Crystal record: CoSiGe (P4/nmm)

CoSiGe was built from CoSi2 (Fm-3m) by making a 1 + 1 superlattice of Si and Ge (001) planes.

r2SCAN: meta-GGA DFT (VASP), gave the structure
HSE06: hybrid DFT (VASP), relaxed for itself
PBEsol: plane-wave DFT (VASP), relaxed for itself
RPA@r2SCAN: random-phase approximation (VASP), at the r2SCAN geometry

Computing times, on virtual CPUs of a shared Intel Xeon server
Method | k-points | One run
r2SCAN (VASP) | 10×10×7 | not given
r2SCAN (GPAW) | 10×10×7 | 2.1 min on 4 CPUs
PBEsol (VASP) | 10×10×7 | not given
TASK (VASP) | 10×10×7 | not given
SCAN (GPAW) | 10×10×7 | 1.8 min on 6 CPUs
HSE12s (VASP) | 10×10×6 | not given
HSE06 (VASP) | 10×10×6 | not given
RPA@r2SCAN (VASP) | n/a | not given
One run is the wall time to compute the 6-atom cell from scratch, at fixed geometry with those k-points, plus any analysis of its bands, orbitals and charges, which differs between methods. HSE06 (VASP) takes its exact exchange from every second k-point along each axis. The RPA's time for a cell covers about twenty starts of its program, on the primitive cell and several k-meshes, which count as one run.

The properties listed below are for a state with no moment on Co. The RPA's numerical error is about 5 meV per atom in a crystal with a clear gap and 15 in one without, or at times three times that, so it doesn't resolve smaller differences. Its formation energies count from magnetic elements whose own energies can be 0.1 to 0.2 eV per atom off. HSE06 tends to make a metal's bands too wide and its moments too large, so a GGA is often nearer to measurement. The density of states is a broadened average over interpolated bands, and can be 20% or more from the value at the Fermi level itself.

Property | r2SCAN | HSE06 | PBEsol | RPA@r2SCAN
Formation energy (eV/atom) | −0.201 | −0.124 | −0.374 | −0.137
Volume per atom (Å³) | 13.49 | 13.31 | 13.52 | n/a
Bulk modulus (GPa) | 154 | n/a | 154 | n/a
Density of states within 0.4 eV of E_F (states/eV per atom) | 0.42 | 0.28 | 0.47 | n/a
Shear modulus (GPa) | 55 | n/a | 52 | n/a
Debye temperature from elasticity (K) | 409 | n/a | 396 | n/a

It has no band gap in r2SCAN. It has none in HSE12s or HSE06 either. The machine-learned potential SevenNet-0 disagrees on the shear modulus, giving 21 GPa.

At 0 K, PBEsol finds no imaginary vibration at the zone centre.

The crystal is tetragonal (P4/nmm). Its primitive cell in POSCAR format:
CoSiGe
1.0
3.831 0 0
0 3.831 0
0 0 5.5169
Ge Si Co
2 2 2
Direct
0.5 0 0.25
0 0.5 0.25
0 0.5 0.75
0.5 0 0.75
0 0 0.9836
0.5 0.5 0.5164